Computed properties of Ti2Ag5 (I4/mmm)

The starting structure is a calculated one from the Alexandria database (agm005531781).

How was it computed?
We optimised the atoms and lattice with plane-wave r2SCAN in our DFT code, keeping the symmetry. We then ran the hybrid HSE06 (our DFT code) on the result. For comparison we relaxed it with PBEsol (our DFT code) and the machine-learned potential SevenNet-0.

Computing times, on virtual CPUs of a shared AMD EPYC server
Method | k-points | One run
r2SCAN (our DFT code) | 12×12×12 | 70 s on 2 CPUs
r2SCAN (VASP) | 12×12×12 | not given
PBEsol (our DFT code) | 12×12×12 | 82 s on 1 CPU
r2SCAN+rVV10 (our DFT code) | 12×12×12 | 72 s on 1 CPU
HSE06 (our DFT code) | 11×11×11 | 64 s on 16 CPUs
SevenNet-0 | n/a | under 1 s on 1 CPU
One run is the wall time to compute the 7-atom cell from scratch, at fixed geometry with those k-points, plus any analysis of its bands, orbitals and charges, which differs between methods.

HSE06 tends to make a metal's bands too wide and its moments too large, so a GGA is often nearer to measurement. The density of states is a broadened average over interpolated bands, and can be 20% or more from the value at the Fermi level itself.

What does the calculation predict?
Formation energy (eV/atom): r2SCAN gives −0.032, PBEsol gives −0.045, SevenNet-0 gives −0.052
Volume per atom (Å³): r2SCAN gives 17.19, PBEsol gives 16.63, SevenNet-0 gives 17.84
Bulk modulus (GPa): PBEsol gives 122, SevenNet-0 gives 95
Density of states at E_F (states/eV per atom): r2SCAN gives 0.35, HSE06 gives 0.27, PBEsol gives 0.38
Highest phonon at Γ (cm⁻¹): PBEsol gives 301, SevenNet-0 gives 232

It has no band gap in r2SCAN. It has none in HSE06 either.

What is known of its stability?
At 0 K, PBEsol finds no imaginary vibration at the zone centre.

Where are the atoms?
The crystal is tetragonal (I4/mmm). Its primitive cell in extended XYZ format, in Å:
7
Lattice="0 -2.9215 0 -2.9215 0 0 1.4608 -1.4608 -14.0964" pbc="T T T"
Ti -1.461 -1.461 -6.11
Ti 0 -2.922 -7.987
Ag 0 0 0
Ag -1.461 -1.461 -10.049
Ag 0 -2.922 -4.048
Ag -1.461 -1.461 -2.013
Ag 0 -2.922 -12.083